Relaxed structures: SiGe

A uniaxial stress strained SiGe along [1-100]. Positive strain is tensile. The atoms and the rest of the lattice relaxed, so that the only stress is the imposed one.

SiGe (P3m1), -1% uniaxial strain along [1-100], relaxed in LDA (VASP):
{"group": "Cm", "cell": {"a": 6.645, "b": 3.887, "c": 19.233, "beta": 90.0}, "sites": [["Ge", "2a", 0.1675, 0.5, 0.9792], ["Ge", "2a", 0.1675, 0.5, 0.6459], ["Ge", "2a", 0.3325, 0, 0.8126], ["Ge", "2a", 0.3326, 0, 0.1458], ["Ge", "2a", 0.3326, 0, 0.4795], ["Ge", "2a", 0.3326, 0, 0.3525], ["Si", "2a", 0.1672, 0.5, 0.8548], ["Si", "2a", 0.1673, 0.5, 0.1882], ["Si", "2a", 0.1673, 0.5, 0.5214], ["Si", "2a", 0.1673, 0.5, 0.3105], ["Si", "2a", 0.3328, 0, 0.0214], ["Si", "2a", 0.3328, 0, 0.6881]]}

SiGe (P3m1), -0.5% uniaxial strain along [1-100], relaxed in LDA (VASP):
{"group": "Cm", "cell": {"a": 6.679, "b": 3.882, "c": 19.222, "beta": 90.0}, "sites": [["Ge", "2a", 0.1671, 0.5, 0.9793], ["Ge", "2a", 0.1671, 0.5, 0.6459], ["Ge", "2a", 0.3329, 0, 0.8127], ["Ge", "2a", 0.333, 0, 0.1459], ["Ge", "2a", 0.333, 0, 0.4796], ["Ge", "2a", 0.333, 0, 0.3525], ["Si", "2a", 0.1669, 0.5, 0.8548], ["Si", "2a", 0.167, 0.5, 0.1882], ["Si", "2a", 0.167, 0.5, 0.5213], ["Si", "2a", 0.167, 0.5, 0.3105], ["Si", "2a", 0.3331, 0, 0.0214], ["Si", "2a", 0.3331, 0, 0.6881]]}

SiGe (P3m1), +0.5% uniaxial strain along [1-100], relaxed in LDA (VASP):
{"group": "Cm", "cell": {"a": 6.746, "b": 3.872, "c": 19.2, "beta": 90.0}, "sites": [["Ge", "2a", 0.1663, 0.5, 0.6477], ["Ge", "2a", 0.1663, 0.5, 0.1872], ["Ge", "2a", 0.1664, 0.5, 0.854], ["Ge", "2a", 0.1664, 0.5, 0.5203], ["Ge", "2a", 0.3337, 0, 0.0206], ["Ge", "2a", 0.3337, 0, 0.3539], ["Si", "2a", 0.1664, 0.5, 0.9787], ["Si", "2a", 0.1664, 0.5, 0.3121], ["Si", "2a", 0.3336, 0, 0.6894], ["Si", "2a", 0.3336, 0, 0.1453], ["Si", "2a", 0.3336, 0, 0.8119], ["Si", "2a", 0.3336, 0, 0.4788]]}

SiGe (P3m1), +1% uniaxial strain along [1-100], relaxed in LDA (VASP):
{"group": "Cm", "cell": {"a": 6.78, "b": 3.867, "c": 19.189, "beta": 90.0}, "sites": [["Ge", "2a", 0.166, 0.5, 0.6477], ["Ge", "2a", 0.166, 0.5, 0.1871], ["Ge", "2a", 0.166, 0.5, 0.5203], ["Ge", "2a", 0.166, 0.5, 0.854], ["Ge", "2a", 0.334, 0, 0.0206], ["Ge", "2a", 0.334, 0, 0.3539], ["Si", "2a", 0.1662, 0.5, 0.3121], ["Si", "2a", 0.1662, 0.5, 0.9788], ["Si", "2a", 0.3338, 0, 0.6894], ["Si", "2a", 0.3339, 0, 0.1454], ["Si", "2a", 0.3339, 0, 0.4789], ["Si", "2a", 0.3339, 0, 0.812]]}

SiGe (P3m1), +1% uniaxial strain along [1-100], other dimensions held, relaxed in LDA (VASP):
{"group": "Cm", "cell": {"a": 6.78, "b": 3.875, "c": 19.205, "beta": 90.0}, "sites": [["Ge", "2a", 0.1661, 0.5, 0.6477], ["Ge", "2a", 0.1661, 0.5, 0.5203], ["Ge", "2a", 0.1662, 0.5, 0.1871], ["Ge", "2a", 0.1662, 0.5, 0.854], ["Ge", "2a", 0.3339, 0, 0.0205], ["Ge", "2a", 0.3339, 0, 0.3539], ["Si", "2a", 0.1663, 0.5, 0.3121], ["Si", "2a", 0.1663, 0.5, 0.9788], ["Si", "2a", 0.3337, 0, 0.6894], ["Si", "2a", 0.3338, 0, 0.4789], ["Si", "2a", 0.3338, 0, 0.1454], ["Si", "2a", 0.3338, 0, 0.812]]}
